Relaxed structures: Mg2Si

A uniaxial stress strained Mg2Si along [001]. Positive strain is tensile. The atoms and the rest of the lattice relaxed, so that the only stress is the imposed one.

Mg2Si (Fm-3m), relaxed in r2SCANh (VASP):
{"group": "Fm-3m", "cell": {"a": 6.32}, "sites": [["Mg", "8c", 0.25, 0.25, 0.25], ["Si", "4a", 0, 0, 0]]}

Mg2Si (Fm-3m), -1.2% uniaxial strain along [001], relaxed in WC (GPAW):
{"group": "I4/mmm", "cell": {"a": 4.486, "c": 6.255}, "sites": [["Mg", "4d", 0, 0.5, 0.25], ["Si", "2a", 0, 0, 0]]}

Mg2Si (Fm-3m), -1.2% uniaxial strain along [001], relaxed in r2SCAN+rVV10 (VASP):
{"group": "I4/mmm", "cell": {"a": 4.477, "c": 6.243}, "sites": [["Mg", "4d", 0, 0.5, 0.25], ["Si", "2a", 0, 0, 0]]}

Mg2Si (Fm-3m), -1.2% uniaxial strain along [001], relaxed in r2SCANh (VASP):
{"group": "I4/mmm", "cell": {"a": 4.478, "c": 6.244}, "sites": [["Mg", "4d", 0, 0.5, 0.25], ["Si", "2a", 0, 0, 0]]}

Mg2Si (Fm-3m), -1.2% uniaxial strain along [001], relaxed in LDA (SIESTA):
{"group": "I4/mmm", "cell": {"a": 4.457, "c": 6.214}, "sites": [["Mg", "4d", 0, 0.5, 0.25], ["Si", "2a", 0, 0, 0]]}

Mg2Si (Fm-3m), +1.2% uniaxial strain along [001], relaxed in HSE06 (our DFT code):
{"group": "I4/mmm", "cell": {"a": 4.473, "c": 6.413}, "sites": [["Mg", "4d", 0, 0.5, 0.25], ["Si", "2a", 0, 0, 0]]}

Mg2Si (Fm-3m), +1.2% uniaxial strain along [001], relaxed in PBEsol (VASP):
{"group": "I4/mmm", "cell": {"a": 4.463, "c": 6.401}, "sites": [["Mg", "4d", 0, 0.5, 0.25], ["Si", "2a", 0, 0, 0]]}

Mg2Si (Fm-3m), +1.2% uniaxial strain along [001], relaxed in r2SCAN (our DFT code):
{"group": "I4/mmm", "cell": {"a": 4.474, "c": 6.414}, "sites": [["Mg", "4d", 0, 0.5, 0.25], ["Si", "2a", 0, 0, 0]]}

Mg2Si (Fm-3m), +1.2% uniaxial strain along [001], relaxed in WC (GPAW):
{"group": "I4/mmm", "cell": {"a": 4.468, "c": 6.407}, "sites": [["Mg", "4d", 0, 0.5, 0.25], ["Si", "2a", 0, 0, 0]]}

Mg2Si (Fm-3m), +1.2% uniaxial strain along [001], relaxed in r2SCAN+rVV10 (VASP):
{"group": "I4/mmm", "cell": {"a": 4.46, "c": 6.394}, "sites": [["Mg", "4d", 0, 0.5, 0.25], ["Si", "2a", 0, 0, 0]]}

Mg2Si (Fm-3m), +1.2% uniaxial strain along [001], relaxed in r2SCANh (VASP):
{"group": "I4/mmm", "cell": {"a": 4.461, "c": 6.396}, "sites": [["Mg", "4d", 0, 0.5, 0.25], ["Si", "2a", 0, 0, 0]]}

Mg2Si (Fm-3m), +1.2% uniaxial strain along [001], relaxed in LDA (SIESTA):
{"group": "I4/mmm", "cell": {"a": 4.438, "c": 6.365}, "sites": [["Mg", "4d", 0, 0.5, 0.25], ["Si", "2a", 0, 0, 0]]}

Mg2Si (Fm-3m), +2.4% uniaxial strain along [001], relaxed in HSE06 (our DFT code):
{"group": "I4/mmm", "cell": {"a": 4.465, "c": 6.49}, "sites": [["Mg", "4d", 0, 0.5, 0.25], ["Si", "2a", 0, 0, 0]]}

Mg2Si (Fm-3m), +2.4% uniaxial strain along [001], relaxed in PBEsol (VASP):
{"group": "I4/mmm", "cell": {"a": 4.455, "c": 6.477}, "sites": [["Mg", "4d", 0, 0.5, 0.25], ["Si", "2a", 0, 0, 0]]}

Mg2Si (Fm-3m), +2.4% uniaxial strain along [001], relaxed in r2SCAN (our DFT code):
{"group": "I4/mmm", "cell": {"a": 4.466, "c": 6.49}, "sites": [["Mg", "4d", 0, 0.5, 0.25], ["Si", "2a", 0, 0, 0]]}

Mg2Si (Fm-3m), +2.4% uniaxial strain along [001], relaxed in WC (GPAW):
{"group": "I4/mmm", "cell": {"a": 4.46, "c": 6.483}, "sites": [["Mg", "4d", 0, 0.5, 0.25], ["Si", "2a", 0, 0, 0]]}

Mg2Si (Fm-3m), +2.4% uniaxial strain along [001], relaxed in r2SCAN+rVV10 (VASP):
{"group": "I4/mmm", "cell": {"a": 4.452, "c": 6.47}, "sites": [["Mg", "4d", 0, 0.5, 0.25], ["Si", "2a", 0, 0, 0]]}

Mg2Si (Fm-3m), +2.4% uniaxial strain along [001], relaxed in r2SCANh (VASP):
{"group": "I4/mmm", "cell": {"a": 4.454, "c": 6.472}, "sites": [["Mg", "4d", 0, 0.5, 0.25], ["Si", "2a", 0, 0, 0]]}

Mg2Si (Fm-3m), +2.4% uniaxial strain along [001], relaxed in LDA (SIESTA):
{"group": "I4/mmm", "cell": {"a": 4.429, "c": 6.44}, "sites": [["Mg", "4d", 0, 0.5, 0.25], ["Si", "2a", 0, 0, 0]]}

Mg2Si (Fm-3m), +2.4% uniaxial strain along [001], other dimensions held, relaxed in HSE06 (our DFT code):
{"group": "I4/mmm", "cell": {"a": 4.481, "c": 6.49}, "sites": [["Mg", "4d", 0, 0.5, 0.25], ["Si", "2a", 0, 0, 0]]}

Mg2Si (Fm-3m), +2.4% uniaxial strain along [001], other dimensions held, relaxed in PBEsol (VASP):
{"group": "I4/mmm", "cell": {"a": 4.472, "c": 6.477}, "sites": [["Mg", "4d", 0, 0.5, 0.25], ["Si", "2a", 0, 0, 0]]}

Mg2Si (Fm-3m), +2.4% uniaxial strain along [001], other dimensions held, relaxed in r2SCAN (our DFT code):
{"group": "I4/mmm", "cell": {"a": 4.482, "c": 6.49}, "sites": [["Mg", "4d", 0, 0.5, 0.25], ["Si", "2a", 0, 0, 0]]}

Mg2Si (Fm-3m), +2.4% uniaxial strain along [001], other dimensions held, relaxed in WC (GPAW):
{"group": "I4/mmm", "cell": {"a": 4.477, "c": 6.483}, "sites": [["Mg", "4d", 0, 0.5, 0.25], ["Si", "2a", 0, 0, 0]]}

Mg2Si (Fm-3m), +2.4% uniaxial strain along [001], other dimensions held, relaxed in r2SCAN+rVV10 (VASP):
{"group": "I4/mmm", "cell": {"a": 4.468, "c": 6.47}, "sites": [["Mg", "4d", 0, 0.5, 0.25], ["Si", "2a", 0, 0, 0]]}

Mg2Si (Fm-3m), +2.4% uniaxial strain along [001], other dimensions held, relaxed in r2SCANh (VASP):
{"group": "I4/mmm", "cell": {"a": 4.469, "c": 6.472}, "sites": [["Mg", "4d", 0, 0.5, 0.25], ["Si", "2a", 0, 0, 0]]}

Mg2Si (Fm-3m), +2.4% uniaxial strain along [001], other dimensions held, relaxed in LDA (SIESTA):
{"group": "I4/mmm", "cell": {"a": 4.447, "c": 6.44}, "sites": [["Mg", "4d", 0, 0.5, 0.25], ["Si", "2a", 0, 0, 0]]}
